Relaxed structures: Bi2S2BrI

In Bi2S2BrI, a fraction x of the I atoms was replaced by Cl. Every composition used one cell of 12 atoms with 2 of these sites, and the atoms and the lattice relaxed.

Bi2S2BrI (Pmm2), relaxed in LDA (VASP) (doubtful: it relaxed to a cell whose proportions differ from the given one's by over 8%):
{"group": "Pmm2", "cell": {"a": 4.124, "b": 5.508, "c": 8.187}, "sites": [["Bi", "1a", 0, 0, 0.9798], ["Bi", "1d", 0.5, 0.5, 0.2531], ["Br", "1c", 0.5, 0, 0.7336], ["I", "1b", 0, 0.5, 0.5277], ["S", "1b", 0, 0.5, 0.0237], ["S", "1c", 0.5, 0, 0.2081]]}

Bi2S2BrI (Pmm2), relaxed in SCAN+rVV10 (VASP):
{"group": "Pmm2", "cell": {"a": 4.166, "b": 5.561, "c": 8.458}, "sites": [["Bi", "1a", 0, 0, 0.9832], ["Bi", "1d", 0.5, 0.5, 0.2503], ["Br", "1c", 0.5, 0, 0.7431], ["I", "1b", 0, 0.5, 0.518], ["S", "1b", 0, 0.5, 0.0254], ["S", "1c", 0.5, 0, 0.206]]}

Bi2S2BrI (Pmm2), relaxed in r2SCAN+D4+SOC (our DFT code):
{"group": "Pmm2", "cell": {"a": 4.179, "b": 5.569, "c": 8.611}, "sites": [["Bi", "1a", 0, 0, 0.9839], ["Bi", "1d", 0.5, 0.5, 0.2497], ["Br", "1c", 0.5, 0, 0.7464], ["I", "1b", 0, 0.5, 0.5143], ["S", "1b", 0, 0.5, 0.0293], ["S", "1c", 0.5, 0, 0.2024]]}

Bi4S4Br2ICl (Fmm2), relaxed in rVV10 (our DFT code) (doubtful: it relaxed to a cell whose proportions differ from the given one's by over 8%):
{"group": "Fmm2", "cell": {"a": 8.39, "b": 11.29, "c": 16.162}, "sites": [["Bi", "8c", 0, 0.2498, 0.2625], ["Bi", "8d", 0.2469, 0, 0.6167], ["Br", "8b", 0.25, 0.25, 0.3907], ["Cl", "4a", 0, 0, 0.4984], ["I", "4a", 0, 0, 0.9764], ["S", "4a", 0, 0, 0.2339], ["S", "4a", 0, 0, 0.7384], ["S", "8b", 0.25, 0.25, 0.1434]]}

Bi4S4Br2ICl (Fmm2), relaxed in r2SCAN+D3(BJ) (our DFT code):
{"group": "Fmm2", "cell": {"a": 8.261, "b": 11.107, "c": 16.498}, "sites": [["Bi", "8c", 0, 0.25, 0.2599], ["Bi", "8d", 0.2473, 0, 0.6195], ["Br", "8b", 0.25, 0.25, 0.3834], ["Cl", "4a", 0, 0, 0.5059], ["I", "4a", 0, 0, 0.9831], ["S", "4a", 0, 0, 0.2325], ["S", "4a", 0, 0, 0.7367], ["S", "8b", 0.25, 0.25, 0.1451]]}

Bi4S4Br2ICl (Fmm2), relaxed in LDA (VASP):
{"group": "Fmm2", "cell": {"a": 8.16, "b": 11.022, "c": 15.883}, "sites": [["Bi", "8c", 0, 0.25, 0.7611], ["Bi", "8d", 0.2473, 0, 0.6183], ["Br", "8b", 0.25, 0.25, 0.3887], ["Cl", "4a", 0, 0, 0.5009], ["I", "4a", 0, 0, 0.9775], ["S", "4a", 0, 0, 0.2351], ["S", "4a", 0, 0, 0.7395], ["S", "8b", 0.25, 0.25, 0.1423]]}

Bi4S4Br2ICl (Fmm2), relaxed in SCAN+rVV10 (VASP):
{"group": "Fmm2", "cell": {"a": 8.242, "b": 11.126, "c": 16.404}, "sites": [["Bi", "8c", 0, 0.2499, 0.7598], ["Bi", "8d", 0.2473, 0, 0.6196], ["Br", "8b", 0.25, 0.25, 0.3843], ["Cl", "4a", 0, 0, 0.5047], ["I", "4a", 0, 0, 0.9826], ["S", "4a", 0, 0, 0.2335], ["S", "4a", 0, 0, 0.7381], ["S", "8b", 0.25, 0.25, 0.1438]]}

Bi4S4Br2ICl (Fmm2), relaxed in r2SCAN+D4+SOC (our DFT code):
{"group": "Fmm2", "cell": {"a": 8.265, "b": 11.151, "c": 16.632}, "sites": [["Bi", "8c", 0, 0.2499, 0.759], ["Bi", "8d", 0.2477, 0, 0.6203], ["Br", "8b", 0.25, 0.25, 0.3824], ["Cl", "4a", 0, 0, 0.507], ["I", "4a", 0, 0, 0.9839], ["S", "4a", 0, 0, 0.233], ["S", "4a", 0, 0, 0.7371], ["S", "8b", 0.25, 0.25, 0.1447]]}

Bi4S4Br2ICl (Fmm2), relaxed in rev-vdW-DF2 (CP2K):
{"group": "Fmm2", "cell": {"a": 8.399, "b": 11.286, "c": 16.388}, "sites": [["Bi", "8c", 0, 0.2496, 0.2627], ["Bi", "8d", 0.2467, 0, 0.6162], ["Br", "8b", 0.25, 0.25, 0.3898], ["Cl", "4a", 0, 0, 0.499], ["I", "4a", 0, 0, 0.9781], ["S", "4a", 0, 0, 0.2308], ["S", "4a", 0, 0, 0.7359], ["S", "8b", 0.25, 0.25, 0.1463]]}

Bi2S2BrCl (Pmm2), relaxed in HSE06+D3 (VASP):
{"group": "Pmm2", "cell": {"a": 4.099, "b": 5.519, "c": 7.977}, "sites": [["Bi", "1a", 0, 0, 0.9756], ["Bi", "1d", 0.5, 0.5, 0.2742], ["Br", "1c", 0.5, 0, 0.7209], ["Cl", "1b", 0, 0.5, 0.506], ["S", "1b", 0, 0.5, 0.0376], ["S", "1c", 0.5, 0, 0.2119]]}

Bi2S2BrCl (Pmm2), relaxed in rVV10 (our DFT code):
{"group": "Pmm2", "cell": {"a": 4.173, "b": 5.608, "c": 7.634}, "sites": [["Bi", "1a", 0, 0, 0.9629], ["Bi", "1d", 0.5, 0.5, 0.2877], ["Br", "1c", 0.5, 0, 0.6912], ["Cl", "1b", 0, 0.5, 0.5348], ["S", "1b", 0, 0.5, 0.0352], ["S", "1c", 0.5, 0, 0.2143]]}

Bi2S2BrCl (Pmm2), relaxed in r2SCAN+D3(BJ) (our DFT code):
{"group": "Pmm2", "cell": {"a": 4.11, "b": 5.532, "c": 7.69}, "sites": [["Bi", "1b", 0, 0.5, 0.2813], ["Bi", "1c", 0.5, 0, 0.969], ["Br", "1a", 0, 0, 0.7038], ["Cl", "1d", 0.5, 0.5, 0.5226], ["S", "1a", 0, 0, 0.215], ["S", "1d", 0.5, 0.5, 0.0344]]}

Bi2S2BrCl (Pmm2), relaxed in SCAN+rVV10 (VASP):
{"group": "Pmm2", "cell": {"a": 4.094, "b": 5.552, "c": 7.698}, "sites": [["Bi", "1a", 0, 0, 0.9722], ["Bi", "1d", 0.5, 0.5, 0.2778], ["Br", "1c", 0.5, 0, 0.7065], ["Cl", "1b", 0, 0.5, 0.5198], ["S", "1b", 0, 0.5, 0.03], ["S", "1c", 0.5, 0, 0.2198]]}

Bi2S2BrCl (Pmm2), relaxed in r2SCAN+D4+SOC (our DFT code):
{"group": "Pmm2", "cell": {"a": 4.114, "b": 5.556, "c": 7.738}, "sites": [["Bi", "1a", 0, 0, 0.9703], ["Bi", "1d", 0.5, 0.5, 0.2796], ["Br", "1c", 0.5, 0, 0.7055], ["Cl", "1b", 0, 0.5, 0.521], ["S", "1b", 0, 0.5, 0.0334], ["S", "1c", 0.5, 0, 0.2163]]}

Bi2S2BrCl (Pmm2), relaxed in rev-vdW-DF2 (CP2K):
{"group": "Pmm2", "cell": {"a": 4.188, "b": 5.601, "c": 7.659}, "sites": [["Bi", "1a", 0, 0, 0.9602], ["Bi", "1d", 0.5, 0.5, 0.2906], ["Br", "1c", 0.5, 0, 0.6886], ["Cl", "1b", 0, 0.5, 0.5374], ["S", "1b", 0, 0.5, 0.0408], ["S", "1c", 0.5, 0, 0.2083]]}
